Relaxed structures: HfNbCN

The amount of P in HfNbCN was varied, by putting it in place of one N atom (site 1 of 4) in cells of 32 and 16 atoms. In each cell the atoms and the lattice relaxed.

HfNbCN (P4mm), relaxed in PBEsol (our DFT code):
{"group": "P4mm", "cell": {"a": 3.168, "c": 17.981}, "sites": [["C", "1a", 0, 0, 0.2473], ["C", "1a", 0, 0, 0.499], ["C", "1a", 0, 0, 0.752], ["C", "1b", 0.5, 0.5, 0.878], ["Hf", "1a", 0, 0, 0.3716], ["Hf", "1a", 0, 0, 0.6264], ["Hf", "1a", 0, 0, 0.8782], ["Hf", "1b", 0.5, 0.5, 0.4991], ["N", "1a", 0, 0, 0.0019], ["N", "1b", 0.5, 0.5, 0.1232], ["N", "1b", 0.5, 0.5, 0.3712], ["N", "1b", 0.5, 0.5, 0.6266], ["Nb", "1a", 0, 0, 0.1259], ["Nb", "1b", 0.5, 0.5, 0.0001], ["Nb", "1b", 0.5, 0.5, 0.2438], ["Nb", "1b", 0.5, 0.5, 0.7556]]}

HfNbCN (P4mm), relaxed in vdW-DF3-opt2 (Quantum ESPRESSO):
{"group": "P4mm", "cell": {"a": 3.181, "c": 18.053}, "sites": [["C", "1a", 0, 0, 0.2477], ["C", "1a", 0, 0, 0.4991], ["C", "1a", 0, 0, 0.7517], ["C", "1b", 0.5, 0.5, 0.8779], ["Hf", "1a", 0, 0, 0.3718], ["Hf", "1a", 0, 0, 0.6263], ["Hf", "1a", 0, 0, 0.878], ["Hf", "1b", 0.5, 0.5, 0.4992], ["N", "1a", 0, 0, 0.0018], ["N", "1b", 0.5, 0.5, 0.1231], ["N", "1b", 0.5, 0.5, 0.3716], ["N", "1b", 0.5, 0.5, 0.6264], ["Nb", "1a", 0, 0, 0.1263], ["Nb", "1b", 0.5, 0.5, 0.2439], ["Nb", "1b", 0.5, 0.5, 0.7556], ["Nb", "1b", 0.5, 0.5, 0.9997]]}

HfNbCN (P4mm), relaxed in r2SCAN+D3(BJ)-ATM (our DFT code):
{"group": "P4mm", "cell": {"a": 3.181, "c": 18.104}, "sites": [["C", "1a", 0, 0, 0.248], ["C", "1a", 0, 0, 0.4991], ["C", "1a", 0, 0, 0.7516], ["C", "1b", 0.5, 0.5, 0.8779], ["Hf", "1a", 0, 0, 0.3716], ["Hf", "1a", 0, 0, 0.6265], ["Hf", "1a", 0, 0, 0.8779], ["Hf", "1b", 0.5, 0.5, 0.4993], ["N", "1a", 0, 0, 0.0023], ["N", "1b", 0.5, 0.5, 0.122], ["N", "1b", 0.5, 0.5, 0.3718], ["N", "1b", 0.5, 0.5, 0.6266], ["Nb", "1a", 0, 0, 0.1276], ["Nb", "1b", 0.5, 0.5, 0.2429], ["Nb", "1b", 0.5, 0.5, 0.7567], ["Nb", "1b", 0.5, 0.5, 0.9981]]}

HfNbCN (P4mm), relaxed in HSE06 (our DFT code):
{"group": "P4mm", "cell": {"a": 3.176, "c": 18.068}, "sites": [["C", "1a", 0, 0, 0.247], ["C", "1a", 0, 0, 0.4989], ["C", "1a", 0, 0, 0.7524], ["C", "1b", 0.5, 0.5, 0.8787], ["Hf", "1a", 0, 0, 0.3711], ["Hf", "1a", 0, 0, 0.6267], ["Hf", "1a", 0, 0, 0.8788], ["Hf", "1b", 0.5, 0.5, 0.4992], ["N", "1a", 0, 0, 0.0024], ["N", "1b", 0.5, 0.5, 0.122], ["N", "1b", 0.5, 0.5, 0.3707], ["N", "1b", 0.5, 0.5, 0.6274], ["Nb", "1a", 0, 0, 0.1262], ["Nb", "1b", 0.5, 0.5, 0.2415], ["Nb", "1b", 0.5, 0.5, 0.7573], ["Nb", "1b", 0.5, 0.5, 0.9997]]}

P substituting for N (site 1 of 4) in HfNbCN (P4mm), 12.5% P, relaxed in r2SCAN (our DFT code):
32
Lattice="-3.1829 3.1829 0 -3.1829 -3.1829 0 3.1829 0 19.5422" pbc="T T T"
P 0 0 0.409
N -1.591 -1.591 2.987
N -1.591 1.591 2.987
Nb -3.183 0 3.143
Nb 0 0 3.08
Nb -1.591 -1.591 5.195
C -3.183 0 5.23
C 0 0 5.236
Nb -1.591 1.591 5.195
N -1.591 -1.591 7.528
Hf -3.183 0 7.478
Hf 0 0 7.479
N -1.591 1.591 7.528
Hf -1.591 -1.591 9.811
C -3.183 0 9.804
C 0 0 9.828
Hf -1.591 1.591 9.811
N -1.591 -1.591 12.125
Hf -3.183 0 12.147
Hf 0 0 12.138
N -1.591 1.591 12.125
C -3.183 0 14.409
C 0 0 14.384
Nb -1.591 -1.591 14.472
Nb -1.591 1.591 14.472
Hf -3.183 0 16.594
C -1.591 -1.591 16.7
Hf 0 0 16.664
C -1.591 1.591 16.7
Nb -1.591 -1.591 18.817
Nb -1.591 1.591 18.817
N 0 0 18.922

P substituting for N (site 1 of 4) in HfNbCN (P4mm), 12.5% P, relaxed in PBEsol (our DFT code):
32
Lattice="-3.1617 3.1617 0 -3.1617 -3.1617 0 3.1617 0 19.3908" pbc="T T T"
P 0 0 0.415
N -1.581 -1.581 2.954
N -1.581 1.581 2.954
Nb -3.162 0 3.105
Nb 0 0 3.052
Nb -1.581 -1.581 5.161
C -3.162 0 5.183
C 0 0 5.195
Nb -1.581 1.581 5.161
Hf -3.162 0 7.425
Hf 0 0 7.431
N -1.581 -1.581 7.459
N -1.581 1.581 7.459
Hf -1.581 -1.581 9.737
C -3.162 0 9.727
C 0 0 9.749
Hf -1.581 1.581 9.737
N -1.581 -1.581 12.037
Hf -3.162 0 12.047
Hf 0 0 12.039
N -1.581 1.581 12.037
Nb -1.581 -1.581 14.348
C -3.162 0 14.303
C 0 0 14.276
Nb -1.581 1.581 14.348
Hf -3.162 0 16.476
Hf 0 0 16.539
C -1.581 -1.581 16.57
C -1.581 1.581 16.57
Nb -1.581 -1.581 18.679
Nb -1.581 1.581 18.679
N 0 0 18.791

P substituting for N (site 1 of 4) in HfNbCN (P4mm), 12.5% P, relaxed in vdW-DF3-opt2 (Quantum ESPRESSO):
32
Lattice="-3.1741 3.1741 0 -3.1741 -3.1741 0 3.1741 0 19.4435" pbc="T T T"
P 0 0 0.423
N -1.587 -1.587 2.955
N -1.587 1.587 2.955
Nb -3.174 0 3.106
Nb 0 0 3.058
Nb -1.587 -1.587 5.174
C -3.174 0 5.196
C 0 0 5.21
Nb -1.587 1.587 5.174
Hf -3.174 0 7.444
Hf 0 0 7.449
N -1.587 -1.587 7.483
N -1.587 1.587 7.483
Hf -1.587 -1.587 9.764
C -3.174 0 9.753
C 0 0 9.776
Hf -1.587 1.587 9.764
N -1.587 -1.587 12.065
Hf -3.174 0 12.08
Hf 0 0 12.072
N -1.587 1.587 12.065
C -3.174 0 14.342
C 0 0 14.315
Nb -1.587 -1.587 14.389
Nb -1.587 1.587 14.389
Hf -3.174 0 16.523
C -1.587 -1.587 16.617
Hf 0 0 16.587
C -1.587 1.587 16.617
Nb -1.587 -1.587 18.734
Nb -1.587 1.587 18.734
N 0 0 18.848

P substituting for N (site 1 of 4) in HfNbCN (P4mm), 12.5% P, relaxed in r2SCAN+D3(BJ)-ATM (our DFT code):
32
Lattice="-3.177 3.177 0 -3.177 -3.177 0 3.177 0 19.4578" pbc="T T T"
P 0 0 0.411
N -1.588 -1.588 2.958
N -1.588 1.588 2.958
Nb -3.177 0 3.111
Nb 0 0 3.053
Nb -1.588 -1.588 5.162
C -3.177 0 5.195
C 0 0 5.205
Nb -1.588 1.588 5.162
Hf -3.177 0 7.439
Hf 0 0 7.441
N -1.588 -1.588 7.489
N -1.588 1.588 7.489
Hf -1.588 -1.588 9.768
C -3.177 0 9.761
C 0 0 9.783
Hf -1.588 1.588 9.768
N -1.588 -1.588 12.074
Hf -3.177 0 12.098
Hf 0 0 12.089
N -1.588 1.588 12.074
C 0 0 14.329
Nb -1.588 -1.588 14.416
C -3.177 0 14.354
Nb -1.588 1.588 14.416
Hf -3.177 0 16.536
C -1.588 -1.588 16.64
Hf 0 0 16.603
C -1.588 1.588 16.64
Nb -1.588 -1.588 18.751
Nb -1.588 1.588 18.751
N 0 0 18.859

P substituting for N (site 1 of 4) in HfNbCN (P4mm), 25% P, relaxed in r2SCAN (our DFT code):
16
Lattice="3.2014 0 0 0 3.2014 0 0 0 19.5131" pbc="T T T"
P 0 0 0.33
Nb 0 0 3.041
N 1.601 1.601 2.962
Nb 1.601 1.601 5.141
C 0 0 5.192
Hf 0 0 7.441
N 1.601 1.601 7.493
C 0 0 9.781
Hf 1.601 1.601 9.764
Hf 0 0 12.09
N 1.601 1.601 12.084
C 0 0 14.364
Nb 1.601 1.601 14.465
Hf 0 0 16.592
C 1.601 1.601 16.603
Nb 1.601 1.601 18.761

P substituting for N (site 1 of 4) in HfNbCN (P4mm), 25% P, relaxed in PBEsol (our DFT code):
16
Lattice="3.1791 0 0 0 3.1791 0 0 0 19.3768" pbc="T T T"
P 0 0 0.339
N 1.59 1.59 2.935
Nb 0 0 3.019
Nb 1.59 1.59 5.119
C 0 0 5.157
Hf 0 0 7.398
N 1.59 1.59 7.431
C 0 0 9.711
Hf 1.59 1.59 9.697
Hf 0 0 12.004
N 1.59 1.59 12.005
C 0 0 14.264
Nb 1.59 1.59 14.34
Hf 0 0 16.471
C 1.59 1.59 16.493
Nb 1.59 1.59 18.632

P substituting for N (site 1 of 4) in HfNbCN (P4mm), 25% P, relaxed in vdW-DF3-opt2 (Quantum ESPRESSO):
16
Lattice="3.1913 0 0 0 3.1913 0 0 0 19.4527" pbc="T T T"
P 0 0 0.346
N 1.596 1.596 2.946
Nb 0 0 3.033
Nb 1.596 1.596 5.142
C 0 0 5.184
Hf 0 0 7.43
N 1.596 1.596 7.468
Hf 1.596 1.596 9.737
C 0 0 9.75
Hf 0 0 12.048
N 1.596 1.596 12.046
C 0 0 14.314
Nb 1.596 1.596 14.396
Hf 0 0 16.531
C 1.596 1.596 16.552
Nb 1.596 1.596 18.7

P substituting for N (site 1 of 4) in HfNbCN (P4mm), 25% P, relaxed in r2SCAN+D3(BJ)-ATM (our DFT code):
16
Lattice="3.1952 0 0 0 3.1952 0 0 0 19.4502" pbc="T T T"
P 0 0 0.332
N 1.598 1.598 2.942
Nb 0 0 3.022
Nb 1.598 1.598 5.12
C 0 0 5.171
Hf 0 0 7.414
N 1.598 1.598 7.466
C 0 0 9.749
Hf 1.598 1.598 9.732
N 1.598 1.598 12.048
Hf 0 0 12.053
C 0 0 14.322
Nb 1.598 1.598 14.42
Hf 0 0 16.546
C 1.598 1.598 16.555
Nb 1.598 1.598 18.709

P substituting for N (site 1 of 4) in HfNbCN (P4mm), 25% P, relaxed in HSE06 (our DFT code):
16
Lattice="3.1893 0 0 0 3.1893 0 0 0 19.4673" pbc="T T T"
P 0 0 0.334
N 1.595 1.595 2.946
Nb 0 0 3.039
Nb 1.595 1.595 5.12
C 0 0 5.172
Hf 0 0 7.41
N 1.595 1.595 7.465
Hf 1.595 1.595 9.738
C 0 0 9.757
Hf 0 0 12.067
N 1.595 1.595 12.066
C 0 0 14.338
Nb 1.595 1.595 14.444
Hf 0 0 16.561
C 1.595 1.595 16.565
Nb 1.595 1.595 18.714
